Relaxed structures: ZrPd6Bi

In ZrPd6Bi, one Bi atom in 4 was replaced by Cd, Sb or Pb. All runs used one cell of 32 atoms, in which the atoms and the lattice relaxed.

Cd substituting for Bi in ZrPd6Bi (P4/mmm), 1 in 4, relaxed in r2SCAN:
{"group": "I4/mmm", "cell": {"a": 8.061, "c": 16.179}, "sites": [["Bi", "2b", 0, 0, 0.5], ["Bi", "4c", 0, 0.5, 0], ["Cd", "2a", 0, 0, 0], ["Pd", "8f", 0.25, 0.25, 0.25], ["Pd", "8h", 0.2466, 0.2466, 0], ["Pd", "16n", 0, 0.2479, 0.1293], ["Pd", "16n", 0, 0.2494, 0.3699], ["Zr", "4d", 0, 0.5, 0.25], ["Zr", "4e", 0, 0, 0.2484]]}

Cd substituting for Bi in ZrPd6Bi (P4/mmm), 1 in 4, relaxed in PBEsol:
{"group": "I4/mmm", "cell": {"a": 7.996, "c": 16.049}, "sites": [["Bi", "2b", 0, 0, 0.5], ["Bi", "4c", 0, 0.5, 0], ["Cd", "2a", 0, 0, 0], ["Pd", "8f", 0.25, 0.25, 0.25], ["Pd", "8h", 0.2469, 0.2469, 0], ["Pd", "16n", 0, 0.248, 0.1289], ["Pd", "16n", 0, 0.2494, 0.3702], ["Zr", "4d", 0, 0.5, 0.25], ["Zr", "4e", 0, 0, 0.2484]]}

Cd substituting for Bi in ZrPd6Bi (P4/mmm), 1 in 4, relaxed in HSE06:
{"group": "I4/mmm", "cell": {"a": 8.051, "c": 16.135}, "sites": [["Bi", "2b", 0, 0, 0.5], ["Bi", "4c", 0, 0.5, 0], ["Cd", "2a", 0, 0, 0], ["Pd", "8f", 0.25, 0.25, 0.25], ["Pd", "8h", 0.2475, 0.2475, 0], ["Pd", "16n", 0, 0.2486, 0.1295], ["Pd", "16n", 0, 0.2492, 0.37], ["Zr", "4d", 0, 0.5, 0.25], ["Zr", "4e", 0, 0, 0.2481]]}

Sb substituting for Bi in ZrPd6Bi (P4/mmm), 1 in 4, relaxed in r2SCAN:
{"group": "I4/mmm", "cell": {"a": 8.068, "c": 16.233}, "sites": [["Bi", "2b", 0, 0, 0.5], ["Bi", "4c", 0, 0.5, 0], ["Pd", "8f", 0.25, 0.25, 0.25], ["Pd", "8h", 0.2431, 0.2431, 0], ["Pd", "16n", 0, 0.2475, 0.1305], ["Pd", "16n", 0, 0.2505, 0.37], ["Sb", "2a", 0, 0, 0], ["Zr", "4d", 0, 0.5, 0.25], ["Zr", "4e", 0, 0, 0.2506]]}

Sb substituting for Bi in ZrPd6Bi (P4/mmm), 1 in 4, relaxed in PBEsol:
{"group": "I4/mmm", "cell": {"a": 8.006, "c": 16.094}, "sites": [["Bi", "2b", 0, 0, 0.5], ["Bi", "4c", 0, 0.5, 0], ["Pd", "8f", 0.25, 0.25, 0.25], ["Pd", "8h", 0.2433, 0.2433, 0], ["Pd", "16n", 0, 0.2475, 0.1301], ["Pd", "16n", 0, 0.2505, 0.3704], ["Sb", "2a", 0, 0, 0], ["Zr", "4d", 0, 0.5, 0.25], ["Zr", "4e", 0, 0, 0.2507]]}

Sb substituting for Bi in ZrPd6Bi (P4/mmm), 1 in 4, relaxed in HSE06:
{"group": "I4/mmm", "cell": {"a": 8.055, "c": 16.169}, "sites": [["Bi", "2b", 0, 0, 0.5], ["Bi", "4c", 0, 0.5, 0], ["Pd", "8f", 0.25, 0.25, 0.25], ["Pd", "8h", 0.243, 0.243, 0], ["Pd", "16n", 0, 0.2476, 0.1304], ["Pd", "16n", 0, 0.2505, 0.3703], ["Sb", "2a", 0, 0, 0], ["Zr", "4d", 0, 0.5, 0.25], ["Zr", "4e", 0, 0, 0.2505]]}

Pb substituting for Bi in ZrPd6Bi (P4/mmm), 1 in 4, relaxed in r2SCAN:
{"group": "I4/mmm", "cell": {"a": 8.077, "c": 16.267}, "sites": [["Bi", "2b", 0, 0, 0.5], ["Bi", "4c", 0, 0.5, 0], ["Pb", "2a", 0, 0, 0], ["Pd", "8f", 0.25, 0.25, 0.25], ["Pd", "8h", 0.2488, 0.2488, 0], ["Pd", "16n", 0, 0.2496, 0.1307], ["Pd", "16n", 0, 0.2499, 0.3692], ["Zr", "4d", 0, 0.5, 0.25], ["Zr", "4e", 0, 0, 0.2498]]}

Pb substituting for Bi in ZrPd6Bi (P4/mmm), 1 in 4, relaxed in PBEsol:
{"group": "I4/mmm", "cell": {"a": 8.015, "c": 16.127}, "sites": [["Bi", "2b", 0, 0, 0.5], ["Bi", "4c", 0, 0.5, 0], ["Pb", "2a", 0, 0, 0], ["Pd", "8f", 0.25, 0.25, 0.25], ["Pd", "8h", 0.2489, 0.2489, 0], ["Pd", "16n", 0, 0.2496, 0.1303], ["Pd", "16n", 0, 0.2499, 0.3697], ["Zr", "4d", 0, 0.5, 0.25], ["Zr", "4e", 0, 0, 0.2498]]}

Pb substituting for Bi in ZrPd6Bi (P4/mmm), 1 in 4, relaxed in HSE06:
{"group": "I4/mmm", "cell": {"a": 8.066, "c": 16.202}, "sites": [["Bi", "2b", 0, 0, 0.5], ["Bi", "4c", 0, 0.5, 0], ["Pb", "2a", 0, 0, 0], ["Pd", "8f", 0.25, 0.25, 0.25], ["Pd", "8h", 0.2489, 0.2489, 0], ["Pd", "16n", 0, 0.2497, 0.1306], ["Pd", "16n", 0, 0.2498, 0.3694], ["Zr", "4d", 0, 0.5, 0.25], ["Zr", "4e", 0, 0, 0.2499]]}
